Relaxed structures: MnHfF6

In MnHfF6, one Hf atom in 4 was replaced by Y, Nb or Ta. All runs used one cell of 32 atoms, in which the atoms and the lattice relaxed.

Y substituting for Hf in MnHfF6 (Fm-3m), 1 in 4, spin-polarized, relaxed in r2SCAN:
{"group": "Pm-3m", "cell": {"a": 8.201}, "sites": [["F", "6e", 0, 0, 0.2562], ["F", "6f", 0.2359, 0.5, 0.5], ["F", "12h", 0, 0.2443, 0.5], ["Hf", "3d", 0, 0, 0.5], ["Mn", "1a", 0, 0, 0], ["Mn", "3c", 0, 0.5, 0.5], ["Y", "1b", 0.5, 0.5, 0.5]]}

Y substituting for Hf in MnHfF6 (Fm-3m), 1 in 4, spin-polarized, relaxed in PBEsol:
{"group": "Pm-3m", "cell": {"a": 8.183}, "sites": [["F", "6e", 0, 0, 0.2558], ["F", "6f", 0.2359, 0.5, 0.5], ["F", "12h", 0, 0.2445, 0.5], ["Hf", "3d", 0, 0, 0.5], ["Mn", "1a", 0, 0, 0], ["Mn", "3c", 0, 0.5, 0.5], ["Y", "1b", 0.5, 0.5, 0.5]]}

Y substituting for Hf in MnHfF6 (Fm-3m), 1 in 4, spin-polarized, relaxed in r2SCAN+rVV10:
{"group": "Pm-3m", "cell": {"a": 8.179}, "sites": [["F", "6e", 0, 0, 0.2559], ["F", "6f", 0.236, 0.5, 0.5], ["F", "12h", 0, 0.2446, 0.5], ["Hf", "3d", 0, 0, 0.5], ["Mn", "1a", 0, 0, 0], ["Mn", "3c", 0, 0.5, 0.5], ["Y", "1b", 0.5, 0.5, 0.5]]}

Nb substituting for Hf in MnHfF6 (Fm-3m), 1 in 4, spin-polarized, relaxed in r2SCAN:
{"group": "Pm-3m", "cell": {"a": 8.196}, "sites": [["F", "6e", 0, 0, 0.2561], ["F", "6f", 0.2576, 0.5, 0.5], ["F", "12h", 0, 0.2441, 0.5], ["Hf", "3d", 0, 0, 0.5], ["Mn", "1a", 0, 0, 0], ["Mn", "3c", 0, 0.5, 0.5], ["Nb", "1b", 0.5, 0.5, 0.5]]}

Nb substituting for Hf in MnHfF6 (Fm-3m), 1 in 4, spin-polarized, relaxed in PBEsol:
{"group": "Pm-3m", "cell": {"a": 8.179}, "sites": [["F", "6e", 0, 0, 0.2557], ["F", "6f", 0.2575, 0.5, 0.5], ["F", "12h", 0, 0.2445, 0.5], ["Hf", "3d", 0, 0, 0.5], ["Mn", "1a", 0, 0, 0], ["Mn", "3c", 0, 0.5, 0.5], ["Nb", "1b", 0.5, 0.5, 0.5]]}

Nb substituting for Hf in MnHfF6 (Fm-3m), 1 in 4, spin-polarized, relaxed in r2SCAN+rVV10:
{"group": "Pm-3m", "cell": {"a": 8.173}, "sites": [["F", "6e", 0, 0, 0.2558], ["F", "6f", 0.2572, 0.5, 0.5], ["F", "12h", 0, 0.2444, 0.5], ["Hf", "3d", 0, 0, 0.5], ["Mn", "1a", 0, 0, 0], ["Mn", "3c", 0, 0.5, 0.5], ["Nb", "1b", 0.5, 0.5, 0.5]]}

Ta substituting for Hf in MnHfF6 (Fm-3m), 1 in 4, spin-polarized, relaxed in r2SCAN:
{"group": "Pm-3m", "cell": {"a": 8.198}, "sites": [["F", "6e", 0, 0, 0.2561], ["F", "6f", 0.2577, 0.5, 0.5], ["F", "12h", 0, 0.2441, 0.5], ["Hf", "3d", 0, 0, 0.5], ["Mn", "1a", 0, 0, 0], ["Mn", "3c", 0, 0.5, 0.5], ["Ta", "1b", 0.5, 0.5, 0.5]]}

Ta substituting for Hf in MnHfF6 (Fm-3m), 1 in 4, spin-polarized, relaxed in PBEsol:
{"group": "Pm-3m", "cell": {"a": 8.184}, "sites": [["F", "6e", 0, 0, 0.2557], ["F", "6f", 0.26, 0.5, 0.5], ["F", "12h", 0, 0.2444, 0.5], ["Hf", "3d", 0, 0, 0.5], ["Mn", "1a", 0, 0, 0], ["Mn", "3c", 0, 0.5, 0.5], ["Ta", "1b", 0.5, 0.5, 0.5]]}

Ta substituting for Hf in MnHfF6 (Fm-3m), 1 in 4, spin-polarized, relaxed in r2SCAN+rVV10:
{"group": "Pm-3m", "cell": {"a": 8.175}, "sites": [["F", "6e", 0, 0, 0.2558], ["F", "6f", 0.2574, 0.5, 0.5], ["F", "12h", 0, 0.2444, 0.5], ["Hf", "3d", 0, 0, 0.5], ["Mn", "1a", 0, 0, 0], ["Mn", "3c", 0, 0.5, 0.5], ["Ta", "1b", 0.5, 0.5, 0.5]]}
